Relaxed structures: Cs3LaSc2S6

In Cs3LaSc2S6, every Sc atom was replaced by Y, In or Lu. Each began in the structure of Cs3LaSc2S6, and the atoms and the lattice relaxed within its symmetry.

Cs3LaY2S6 (Cm), relaxed in PBEsol (our DFT code):
{"group": "Cm", "cell": {"a": 7.111, "b": 12.316, "c": 8.341, "beta": 106.53}, "sites": [["Cs", "2a", 0.1682, 0.5, 0.9985], ["Cs", "4b", 0.1656, 0.1656, 0.9996], ["La", "2a", 0.3341, 0.5, 0.5021], ["S", "2a", 0.2418, 0, 0.6913], ["S", "2a", 0.4261, 0, 0.3211], ["S", "4b", 0.2248, 0.3281, 0.6913], ["S", "4b", 0.4473, 0.326, 0.3209], ["Y", "4b", 0.3356, 0.1667, 0.5069]]}

Cs3LaIn2S6 (Cm), relaxed in PBEsol (our DFT code):
{"group": "Cm", "cell": {"a": 6.964, "b": 12.051, "c": 8.312, "beta": 106.26}, "sites": [["Cs", "2a", 0.1705, 0.5, 0.9973], ["Cs", "4b", 0.1656, 0.1645, 0.0037], ["In", "4b", 0.3358, 0.1667, 0.507], ["La", "2a", 0.3335, 0.5, 0.5], ["S", "2a", 0.2494, 0, 0.6887], ["S", "2a", 0.415, 0, 0.3217], ["S", "4b", 0.2199, 0.3238, 0.6893], ["S", "4b", 0.4529, 0.3199, 0.3214]]}

Cs3LaLu2S6 (Cm), relaxed in PBEsol (our DFT code):
{"group": "Cm", "cell": {"a": 7.016, "b": 12.15, "c": 8.317, "beta": 106.37}, "sites": [["Cs", "2a", 0.1691, 0.5, 0.9983], ["Cs", "4b", 0.1652, 0.1651, 0], ["La", "2a", 0.3338, 0.5, 0.5008], ["Lu", "4b", 0.3358, 0.1667, 0.5073], ["S", "2a", 0.2458, 0, 0.6891], ["S", "2a", 0.4207, 0, 0.3232], ["S", "4b", 0.2218, 0.3258, 0.6892], ["S", "4b", 0.451, 0.3228, 0.3229]]}

Cs3LaLu2S6 (Cm), relaxed in LDA (VASP):
{"group": "Cm", "cell": {"a": 6.943, "b": 12.024, "c": 8.235, "beta": 106.37}, "sites": [["Cs", "2a", 0.1632, 0.5, 0.0001], ["Cs", "4b", 0.1685, 0.1648, 0.0002], ["La", "2a", 0.4998, 0, 0.5001], ["Lu", "4b", 0.4975, 0.3333, 0.4924], ["S", "2a", 0.0869, 0, 0.3098], ["S", "2a", 0.414, 0.5, 0.6781], ["S", "4b", 0.1112, 0.3258, 0.3097], ["S", "4b", 0.3824, 0.1777, 0.6785]]}

Cs3LaY2S6 (Cm), held on the lattice of Cs3LaSc2S6, relaxed in r2SCAN (our DFT code):
{"group": "Cm", "cell": {"a": 6.966, "b": 12.061, "c": 8.398, "beta": 106.12}, "sites": [["Cs", "2a", 0.1699, 0.5, 0.0022], ["Cs", "4b", 0.1653, 0.1653, 0], ["La", "2a", 0.334, 0.5, 0.5016], ["S", "2a", 0.2437, 0, 0.6944], ["S", "2a", 0.4236, 0, 0.3168], ["S", "4b", 0.2256, 0.3279, 0.6944], ["S", "4b", 0.4463, 0.3254, 0.3166], ["Y", "4b", 0.3355, 0.1667, 0.5067]]}

Cs3LaY2S6 (Cm), held on the lattice of Cs3LaSc2S6, relaxed in PBEsol (our DFT code):
{"group": "Cm", "cell": {"a": 6.88, "b": 11.912, "c": 8.254, "beta": 106.2}, "sites": [["Cs", "2a", 0.1634, 0.5, 0.9979], ["Cs", "4b", 0.1681, 0.1652, 0.0001], ["La", "2a", 0.4996, 0, 0.4995], ["S", "2a", 0.0897, 0, 0.3034], ["S", "2a", 0.4108, 0.5, 0.6851], ["S", "4b", 0.1066, 0.3283, 0.3034], ["S", "4b", 0.3875, 0.1749, 0.6854], ["Y", "4b", 0.4977, 0.3333, 0.4929]]}
